Crystal record: CaPdSn (P21/c)

CaPdSn was modelled from CaPdSi (P21/c) by replacing Si by Sn.

Method
PBEsol: plane-wave DFT (our DFT code), gave the structure
HSE06: hybrid DFT (our DFT code), relaxed for itself
MACE-MPA-0: machine-learned potential, relaxed for itself
r2SCAN: meta-GGA DFT (our DFT code), relaxed for itself

Computing times, on virtual CPUs of a shared AMD EPYC server
Method | k-points | One run
PBEsol (our DFT code) | 6×6×5 | 2.4 min on 1 CPU
MS0 (VASP) | 6×6×5 | not given
r2SCAN (our DFT code) | 6×6×5 | 77 s on 2 CPUs
HSE06 (our DFT code) | 6×6×5 | 1.7 min on 12 CPUs
HSE12s (our DFT code) | 6×6×5 | 96 s on 12 CPUs
MACE-MPA-0 | n/a | under 1 s on 1 CPU
One run is the wall time to compute the 12-atom cell from scratch, at fixed geometry with those k-points, plus any analysis of its bands, orbitals and charges, which differs between methods.

HSE06 tends to make a metal's bands too wide and its moments too large, so a GGA is often nearer to measurement. The density of states is a broadened average over interpolated bands, and can be 20% or more from the value at the Fermi level itself. A review of the runs doubts the density of states, bulk modulus and shear modulus from r2SCAN (our DFT code), as this method may have relaxed the cell to another structure than the given one.

Structure
The crystal is monoclinic (P21/c). Its primitive cell in extended XYZ format, in Å:
12
Lattice="6.2935 0 0.0574 0 6.2315 0 -3.6338 0 7.0923" pbc="T T T"
Sn 1.179 0.928 0.253
Sn 1.48 5.304 6.896
Sn 3.297 4.043 3.35
Sn -0.637 2.188 3.8
Ca -1.817 4.05 6.365
Ca 4.477 2.181 0.785
Ca 2.66 0.935 4.331
Ca 0 5.297 2.819
Pd -0.416 0.494 5.736
Pd 3.076 5.737 1.414
Pd 1.259 3.61 4.96
Pd 1.401 2.622 2.189

Properties
Property | PBEsol | HSE06 | MACE-MPA-0 | r2SCAN
Formation energy (eV/atom) | −0.748 | −0.835 | −0.744 | −0.776
Volume per atom (Å³) | 23.29 | 24.36 | 24.20 | 24.39
Bulk modulus (GPa) | 54 | n/a | 49 | 51
Density of states within 0.4 eV of E_F (states/eV per atom) | 0.43 | 0.32 | n/a | 0.35
Shear modulus (GPa) | 15 | n/a | 18 | 13
Debye temperature from elasticity (K) | 184 | n/a | 201 | 173
Highest phonon at Γ (cm⁻¹) | 218 | n/a | 187 | 230

It has no band gap in PBEsol. It has none in HSE06 or HSE12s either.

Stability
At 0 K, PBEsol finds no imaginary vibration at the zone centre.